Relaxed structures: AuCu3Zn4

In AuCu3Zn4, every Zn atom was replaced by Li or Hg. Each began in the structure of AuCu3Zn4, and the atoms and the lattice relaxed within its symmetry.

AuCu3Zn4 (P4/mmm), relaxed in SG4 (VASP):
{"group": "P4/mmm", "cell": {"a": 3.858, "c": 7.079}, "sites": [["Au", "1d", 0.5, 0.5, 0.5], ["Cu", "1a", 0, 0, 0], ["Cu", "1b", 0, 0, 0.5], ["Cu", "1c", 0.5, 0.5, 0], ["Zn", "4i", 0, 0.5, 0.237]]}

AuCu3Li4 (P4/mmm), relaxed in PBEsol (our DFT code) (doubtful: two programs disagree under PBEsol):
{"group": "P4/mmm", "cell": {"a": 3.666, "c": 7.695}, "sites": [["Au", "1d", 0.5, 0.5, 0.5], ["Cu", "1a", 0, 0, 0], ["Cu", "1b", 0, 0, 0.5], ["Cu", "1c", 0.5, 0.5, 0], ["Li", "4i", 0, 0.5, 0.2459]]}

AuCu3Li4 (P4/mmm), relaxed in SG4 (VASP):
{"group": "P4/mmm", "cell": {"a": 3.666, "c": 7.737}, "sites": [["Au", "1d", 0.5, 0.5, 0.5], ["Cu", "1a", 0, 0, 0], ["Cu", "1b", 0, 0, 0.5], ["Cu", "1c", 0.5, 0.5, 0], ["Li", "4i", 0, 0.5, 0.2465]]}

AuCu3Hg4 (P4/mmm), unstable to distortion according to a learned potential, relaxed in PBEsol (our DFT code):
{"group": "P4/mmm", "cell": {"a": 4.29, "c": 7.223}, "sites": [["Au", "1d", 0.5, 0.5, 0.5], ["Cu", "1a", 0, 0, 0], ["Cu", "1b", 0, 0, 0.5], ["Cu", "1c", 0.5, 0.5, 0], ["Hg", "4i", 0, 0.5, 0.2365]]}

AuCu3Hg4 (P4/mmm), unstable to distortion according to a learned potential, relaxed in SG4 (VASP):
{"group": "P4/mmm", "cell": {"a": 4.294, "c": 7.236}, "sites": [["Au", "1d", 0.5, 0.5, 0.5], ["Cu", "1a", 0, 0, 0], ["Cu", "1b", 0, 0, 0.5], ["Cu", "1c", 0.5, 0.5, 0], ["Hg", "4i", 0, 0.5, 0.2369]]}

AuCu3Hg4 (P4/mmm), unstable to distortion according to a learned potential, relaxed in r2SCAN+SOC (our DFT code):
{"group": "P4/mmm", "cell": {"a": 4.314, "c": 7.276}, "sites": [["Au", "1d", 0.5, 0.5, 0.5], ["Cu", "1a", 0, 0, 0], ["Cu", "1b", 0, 0, 0.5], ["Cu", "1c", 0.5, 0.5, 0], ["Hg", "4i", 0, 0.5, 0.2363]]}

AuCu3Hg4 (P4/mmm), held on the lattice of AuCu3Zn4, relaxed in r2SCAN (our DFT code):
{"group": "P4/mmm", "cell": {"a": 3.873, "c": 7.09}, "sites": [["Au", "1d", 0.5, 0.5, 0.5], ["Cu", "1a", 0, 0, 0], ["Cu", "1b", 0, 0, 0.5], ["Cu", "1c", 0.5, 0.5, 0], ["Hg", "4i", 0, 0.5, 0.2357]]}

AuCu3Hg4 (P4/mmm), held on the lattice of AuCu3Zn4, relaxed in PBEsol (our DFT code):
{"group": "P4/mmm", "cell": {"a": 3.852, "c": 7.066}, "sites": [["Au", "1d", 0.5, 0.5, 0.5], ["Cu", "1a", 0, 0, 0], ["Cu", "1b", 0, 0, 0.5], ["Cu", "1c", 0.5, 0.5, 0], ["Hg", "4i", 0, 0.5, 0.236]]}

AuCu3Hg4 (P4/mmm), held on the lattice of AuCu3Zn4, relaxed in SG4 (VASP):
{"group": "P4/mmm", "cell": {"a": 3.858, "c": 7.079}, "sites": [["Au", "1d", 0.5, 0.5, 0.5], ["Cu", "1a", 0, 0, 0], ["Cu", "1b", 0, 0, 0.5], ["Cu", "1c", 0.5, 0.5, 0], ["Hg", "4i", 0, 0.5, 0.2363]]}
